Relaxed structures: Ga3AlAsSb3

In Ga3AlAsSb3, every As atom was replaced by N or P. Each began in the structure of Ga3AlAsSb3, and the atoms and the lattice relaxed within its symmetry.

Ga3AlPSb3 (P3m1), held on the lattice of Ga3AlAsSb3, relaxed in PBE (VASP):
{"group": "P3m1", "cell": {"a": 4.309, "c": 14.202}, "sites": [["Al", "1b", "1/3", "2/3", 0.4954], ["Ga", "1b", "1/3", "2/3", 0.0157], ["Ga", "1c", "2/3", "1/3", 0.235], ["Ga", "1c", "2/3", "1/3", 0.7561], ["P", "1b", "1/3", "2/3", 0.1862], ["Sb", "1b", "1/3", "2/3", 0.6876], ["Sb", "1c", "2/3", "1/3", 0.4273], ["Sb", "1c", "2/3", "1/3", 0.9466]]}
